BaCdAl2Si (Imm2)

BaCdAl2Si was modelled from BaMgAl2Si (Imm2) by replacing Mg by Cd.

How was it computed?
The geometry is from r2SCAN (our DFT code, 500 eV cutoff) under symmetry constraints. Values from PBEsol (our DFT code) follow a separate relaxation.

Computing times, on virtual CPUs of a shared AMD EPYC server
Method | k-points | One run
r2SCAN (our DFT code) | 9×9×9 | 1.9 min on 1 CPU
PBEsol (our DFT code) | 9×9×9 | 59 s on 1 CPU
SCAN+rVV10 (VASP) | 9×9×9 | not given
SCAN (GPAW) | 9×9×9 | not given
HSE06 (our DFT code) | 7×7×7 | 81 s on 4 CPUs
HSEsol+SOC (our DFT code) | 7×7×7 | 7 min on 12 CPUs
One run is the wall time to compute the 5-atom cell from scratch, at fixed geometry with those k-points, plus any analysis of its bands, orbitals and charges, which differs between methods.

In a related crystal, the Drude plasma energy (mean over directions) still moved with a finer grid through the Fermi surface. The plasma energy is the unscreened one, from the bands' slopes on the Fermi surface, which was sampled on a fine grid of its own, and not on the k-mesh. It is not the plasmon's energy, which is shifted by transitions between bands. Among metals that have been measured, Drude fits to optical data mostly come within 10% of such values for simple and noble metals. They are up to about 40% lower for transition metals and their compounds, and lower still for strongly correlated ones. The mean over directions is a root mean square. The resistivity is only the part that phonons cause in a perfect, ordered crystal, by the Boltzmann equation with harmonic phonons and no thermal expansion. In tests, half of 74 compounds measured 1.1 to 2 times r2SCAN's value, or 1.2 to 2.1 times PBEsol's, in part from their defects. A quarter measured more, carbides often several times as much, and a few about a third less than was computed. The mean over directions is the inverse of the mean conductivity, and is near a polycrystal's value.

Where are the atoms?
data_BaCdAl2Si
_symmetry_space_group_name_H-M 'Imm2'
_symmetry_Int_Tables_number 44
_cell_length_a 4.626
_cell_length_b 4.668
_cell_length_c 10.926
_cell_angle_alpha 90
_cell_angle_beta 90
_cell_angle_gamma 90
loop_
_atom_site_label
_atom_site_fract_x
_atom_site_fract_y
_atom_site_fract_z
Cd1 0.5 0 0.2493
Al1 0 0 0.38
Al2 0 0.5 0.2445
Si1 0 0 0.6121
Ba1 0 0 0.0003

What is known of its stability?
At 0 K, r2SCAN finds no imaginary vibration in a supercell of 135 atoms.

What does the calculation predict?
Method | Formation energy (eV/atom) | Volume per atom (Å³) | Resistivity from phonons at 300 K (mean over directions), in μΩ cm | Drude plasma energy (mean over directions), in eV
r2SCAN | −0.288 | 23.59 | 37.7 | 3.16
PBEsol | −0.280 | 22.76 | 35.8 | 3.12

It has no band gap in r2SCAN. It has none in HSE06 or HSEsol+SOC either.